Relaxed structures: SrAl

Films of SrAl with (11-20) faces were cut to different thicknesses. Each has the bulk's composition, and bare surfaces. The in-plane lattice was held at the bulk's, and all atoms relaxed.

SrAl (R-3m), relaxed in r2SCAN:
{"group": "R-3m", "cell": {"a": 4.505, "c": 25.389}, "sites": [["Al", "6c", 0, 0, 0.3328], ["Sr", "6c", 0, 0, 0.0899]]}

SrAl (R-3m), relaxed in PBEsol:
{"group": "R-3m", "cell": {"a": 4.468, "c": 24.805}, "sites": [["Al", "6c", 0, 0, 0.3326], ["Sr", "6c", 0, 0, 0.0907]]}

SrAl (R-3m), relaxed in r2SCAN+rVV10:
{"group": "R-3m", "cell": {"a": 4.494, "c": 25.2}, "sites": [["Al", "6c", 0, 0, 0.3327], ["Sr", "6c", 0, 0, 0.0905]]}

The (11-20) surface of SrAl (R-3m), 4.5 Å film, relaxed in r2SCAN:
8
Lattice="8.8544 0.0377 0 -2.3236 7.4486 0 0 0 15.2338" pbc="T T F"
Al -0.282 1.25 6.535
Sr 5.643 3.094 6.514
Sr 0.888 4.393 6.514
Al 6.812 6.236 6.535
Sr 2.05 0.668 8.72
Al 7.974 2.512 8.699
Al -1.443 4.974 8.699
Sr 4.481 6.818 8.72

The (11-20) surface of SrAl (R-3m), 4.5 Å film, relaxed in PBEsol:
8
Lattice="8.6614 0.0001 0 -2.3044 7.3869 0 0 0 15.2338" pbc="T T F"
Al -0.275 1.251 6.517
Sr 5.504 3.028 6.525
Sr 0.853 4.359 6.525
Al 6.632 6.135 6.517
Sr 2.005 0.666 8.709
Al 7.784 2.442 8.716
Al -1.427 4.945 8.716
Sr 4.352 6.721 8.709

The (11-20) surface of SrAl (R-3m), 4.5 Å film, relaxed in r2SCAN+rVV10:
8
Lattice="8.7944 0.0257 0 -2.3179 7.4303 0 0 0 15.2338" pbc="T T F"
Al -0.283 1.248 6.532
Sr 5.591 3.069 6.508
Sr 0.885 4.387 6.508
Al 6.76 6.208 6.532
Sr 2.044 0.672 8.726
Al 7.919 2.493 8.702
Al -1.442 4.963 8.702
Sr 4.432 6.784 8.726

The (11-20) surface of SrAl (R-3m), 6.7 Å film, relaxed in r2SCAN:
12
Lattice="8.8544 0.0377 0 -2.3236 7.4486 0 0 0 17.4675" pbc="T T F"
Al -0.362 1.217 6.453
Sr 5.686 3.134 6.495
Sr 0.845 4.353 6.495
Al 6.893 6.27 6.453
Sr 2.117 0.708 8.734
Al 8.046 2.47 8.734
Al -1.515 5.016 8.734
Sr 4.414 6.778 8.734
Al -0.362 1.217 11.015
Sr 5.686 3.134 10.972
Sr 0.845 4.353 10.972
Al 6.893 6.27 11.015

The (11-20) surface of SrAl (R-3m), 6.7 Å film, relaxed in PBEsol:
12
Lattice="8.6614 0.0001 0 -2.3044 7.3869 0 0 0 17.4675" pbc="T T F"
Al -0.353 1.219 6.447
Al 6.71 6.168 6.447
Sr 5.525 3.067 6.533
Sr 0.832 4.32 6.533
Sr 2.083 0.695 8.734
Al 7.858 2.408 8.734
Al -1.501 4.979 8.734
Sr 4.274 6.692 8.734
Sr 5.525 3.067 10.935
Sr 0.832 4.32 10.935
Al -0.353 1.219 11.02
Al 6.71 6.168 11.02

The (11-20) surface of SrAl (R-3m), 6.7 Å film, relaxed in r2SCAN+rVV10:
12
Lattice="8.7944 0.0257 0 -2.3179 7.4303 0 0 0 17.4675" pbc="T T F"
Al -0.36 1.216 6.454
Sr 5.627 3.109 6.497
Sr 0.849 4.347 6.497
Al 6.837 6.24 6.454
Sr 2.113 0.707 8.734
Al 7.987 2.454 8.734
Al -1.511 5.002 8.734
Sr 4.364 6.749 8.734
Al -0.36 1.216 11.014
Sr 5.627 3.109 10.97
Sr 0.849 4.347 10.97
Al 6.837 6.24 11.014

The (11-20) surface of SrAl (R-3m), 8.9 Å film, relaxed in r2SCAN:
16
Lattice="8.8544 0.0377 0 -2.3236 7.4486 0 0 0 19.7013" pbc="T T F"
Al -0.376 1.22 6.443
Sr 5.702 3.151 6.405
Sr 0.829 4.336 6.405
Al 6.907 6.267 6.443
Sr 2.147 0.705 8.731
Al 8.038 2.49 8.709
Al -1.508 4.996 8.709
Sr 4.384 6.782 8.731
Al -0.346 1.272 10.993
Sr 5.546 3.057 10.97
Sr 0.985 4.429 10.97
Al 6.877 6.214 10.993
Sr 1.991 0.611 13.296
Al 8.068 2.542 13.258
Al -1.538 4.944 13.258
Sr 4.54 6.875 13.296

The (11-20) surface of SrAl (R-3m), 8.9 Å film, relaxed in PBEsol:
16
Lattice="8.6614 0.0001 0 -2.3044 7.3869 0 0 0 19.7013" pbc="T T F"
Al -0.363 1.222 6.44
Al 6.72 6.165 6.44
Sr 5.541 3.076 6.456
Sr 0.816 4.311 6.456
Sr 2.116 0.69 8.739
Al 7.857 2.43 8.719
Al -1.5 4.957 8.719
Sr 4.241 6.697 8.739
Al -0.348 1.264 10.983
Sr 5.393 3.003 10.962
Sr 0.964 4.383 10.962
Al 6.705 6.123 10.983
Sr 1.969 0.617 13.245
Sr 4.388 6.77 13.245
Al 7.873 2.472 13.261
Al -1.516 4.915 13.261

The (11-20) surface of SrAl (R-3m), 8.9 Å film, relaxed in r2SCAN+rVV10:
16
Lattice="8.7944 0.0257 0 -2.3179 7.4303 0 0 0 19.7013" pbc="T T F"
Al -0.372 1.219 6.445
Sr 5.639 3.123 6.414
Sr 0.838 4.333 6.414
Al 6.848 6.237 6.445
Sr 2.146 0.704 8.737
Al 7.981 2.472 8.71
Al -1.505 4.984 8.71
Sr 4.33 6.752 8.737
Al -0.346 1.269 10.992
Sr 5.489 3.037 10.964
Sr 0.987 4.419 10.964
Al 6.822 6.187 10.992
Sr 1.997 0.618 13.287
Al 8.007 2.522 13.256
Al -1.531 4.934 13.256
Sr 4.48 6.838 13.287

The (11-20) surface of SrAl (R-3m), 11.2 Å film, relaxed in r2SCAN:
20
Lattice="8.8544 0.0377 0 -2.3236 7.4486 0 0 0 21.9351" pbc="T T F"
Al -0.376 1.213 6.43
Sr 5.718 3.159 6.418
Sr 0.812 4.327 6.418
Al 6.906 6.273 6.43
Sr 2.146 0.701 8.693
Al 8.037 2.495 8.723
Al -1.507 4.991 8.723
Sr 4.384 6.785 8.693
Al -0.359 1.259 10.968
Sr 5.508 3.076 10.968
Sr 1.023 4.41 10.968
Al 6.89 6.228 10.968
Sr 2.146 0.701 13.242
Al 8.037 2.495 13.212
Al -1.507 4.991 13.212
Sr 4.384 6.785 13.242
Al -0.376 1.213 15.505
Sr 5.718 3.159 15.517
Sr 0.812 4.327 15.517
Al 6.906 6.273 15.505

The (11-20) surface of SrAl (R-3m), 11.2 Å film, relaxed in PBEsol:
20
Lattice="8.6614 0.0001 0 -2.3044 7.3869 0 0 0 21.9351" pbc="T T F"
Al -0.358 1.218 6.436
Al 6.715 6.169 6.436
Sr 5.556 3.082 6.473
Sr 0.801 4.305 6.473
Sr 2.114 0.685 8.71
Al 7.855 2.436 8.735
Al -1.498 4.951 8.735
Sr 4.243 6.701 8.71
Al -0.36 1.249 10.968
Sr 5.36 3.02 10.968
Sr 0.997 4.367 10.968
Al 6.717 6.138 10.968
Sr 2.114 0.685 13.225
Al 7.855 2.436 13.2
Al -1.498 4.951 13.2
Sr 4.243 6.701 13.225
Al -0.358 1.218 15.499
Sr 5.556 3.082 15.463
Sr 0.801 4.305 15.463
Al 6.715 6.169 15.499

The (11-20) surface of SrAl (R-3m), 11.2 Å film, relaxed in r2SCAN+rVV10:
20
Lattice="8.7944 0.0257 0 -2.3179 7.4303 0 0 0 21.9351" pbc="T T F"
Al -0.371 1.212 6.435
Sr 5.653 3.131 6.428
Sr 0.823 4.325 6.428
Al 6.848 6.244 6.435
Sr 2.146 0.7 8.7
Al 7.98 2.478 8.724
Al -1.504 4.978 8.724
Sr 4.33 6.755 8.7
Al -0.358 1.255 10.968
Sr 5.454 3.055 10.968
Sr 1.023 4.401 10.968
Al 6.835 6.201 10.968
Sr 2.146 0.7 13.235
Al 7.98 2.478 13.211
Al -1.504 4.978 13.211
Sr 4.33 6.755 13.235
Al -0.371 1.212 15.5
Sr 5.653 3.131 15.507
Sr 0.823 4.325 15.507
Al 6.848 6.244 15.5
